Crystal record: PtCu6Tl (P-6m2)

PtCu6Tl was built from AuCu6In (P-6m2) by replacing Au by Pt, then replacing In by Tl.

Method
VASP relaxed the cell in r2SCAN, with PBE PAW potentials (Cu, Pt, Tl_d), a 500 eV cutoff, Gaussian smearing of 0.1 eV. A copy was also relaxed with the machine-learned potential PET-OMat-S.

Computing times, on virtual CPUs of a shared AMD EPYC server
Method | k-points | One run
r2SCAN (VASP) | 8×8×9 | not given
r2SCAN (GPAW) | 8×8×9 | 2.3 min on 8 CPUs
r2SCAN-L (VASP) | 8×8×9 | not given
PET-OMat-S | n/a | under 1 s on 1 CPU
One run is the wall time to compute the 8-atom cell from scratch, at fixed geometry with those k-points, plus any analysis of its bands, orbitals and charges, which differs between methods.

In a related crystal, the density of states at E_F still moved on a denser k-mesh. The density of states is a broadened average over interpolated bands, and can be 20% or more from the value at the Fermi level itself.

Properties
Method | Formation energy (eV/atom) | Volume per atom (Å³) | Density of states at E_F (states/eV per atom)
r2SCAN | 0.037 | 13.39 | 0.31
PET-OMat-S | 0.054 | 13.80 | n/a

It has no band gap in r2SCAN.

Stability
At 0 K, PET-OMat-S finds it unstable against strain. In r2SCAN it is unstable against its elements.

Structure
The crystal is hexagonal (P-6m2). Its primitive cell in POSCAR format:
PtCu6Tl
1.0
5.3477 0 0
-2.6738 4.6312 0
0 0 4.3243
Cu Tl Pt
6 1 1
Direct
0.5113 0.4887 0
0.9773 0.4887 0
0.5113 0.0227 0
0.8308 0.1692 0.5
0.3384 0.1692 0.5
0.8308 0.6616 0.5
0.3333 0.6667 0.5
0 0 0